Relaxed structures: Ta4CN

In Ta4CN, every Ta atom was replaced by V or Nb. Each began in the structure of Ta4CN, and the atoms and the lattice relaxed within its symmetry.

Ta4CN (C2/m), relaxed in AM05 (VASP):
{"group": "C2/m", "cell": {"a": 11.091, "b": 3.086, "c": 5.345, "beta": 118.81}, "sites": [["C", "2a", 0, 0, 0], ["N", "2d", 0, 0.5, 0.5], ["Ta", "4i", 0.1261, 0.5, 0.2929], ["Ta", "4i", 0.1266, 0, 0.7941]]}

V4CN (C2/m), relaxed in PBEsol (our DFT code):
{"group": "C2/m", "cell": {"a": 10.13, "b": 2.857, "c": 4.948, "beta": 119.19}, "sites": [["C", "2a", 0, 0, 0], ["N", "2d", 0, 0.5, 0.5], ["V", "4i", 0.1253, 0, 0.7907], ["V", "4i", 0.1258, 0.5, 0.2942]]}

Nb4CN (C2/m), relaxed in PBEsol (our DFT code):
{"group": "C2/m", "cell": {"a": 11.139, "b": 3.112, "c": 5.389, "beta": 118.91}, "sites": [["C", "2a", 0, 0, 0], ["N", "2d", 0, 0.5, 0.5], ["Nb", "4i", 0.1241, 0, 0.4573], ["Nb", "4i", 0.1242, 0.5, 0.9566]]}

Nb4CN (C2/m), relaxed in AM05 (VASP):
{"group": "C2/m", "cell": {"a": 11.161, "b": 3.12, "c": 5.403, "beta": 118.92}, "sites": [["C", "2a", 0, 0, 0], ["N", "2d", 0, 0.5, 0.5], ["Nb", "4i", 0.1245, 0.5, 0.957], ["Nb", "4i", 0.1245, 0, 0.4574]]}

V4CN (C2/m), held on the lattice of Ta4CN, relaxed in r2SCAN (our DFT code):
{"group": "C2/m", "cell": {"a": 11.164, "b": 3.1, "c": 5.368, "beta": 118.73}, "sites": [["C", "2a", 0, 0, 0], ["N", "2d", 0, 0.5, 0.5], ["V", "4i", 0.1084, 0, 0.7739], ["V", "4i", 0.1085, 0.5, 0.278]]}

V4CN (C2/m), held on the lattice of Ta4CN, relaxed in PBEsol (our DFT code):
{"group": "C2/m", "cell": {"a": 11.099, "b": 3.089, "c": 5.351, "beta": 118.81}, "sites": [["C", "2a", 0, 0, 0], ["N", "2d", 0, 0.5, 0.5], ["V", "4i", 0.1059, 0, 0.7704], ["V", "4i", 0.1069, 0.5, 0.2762]]}
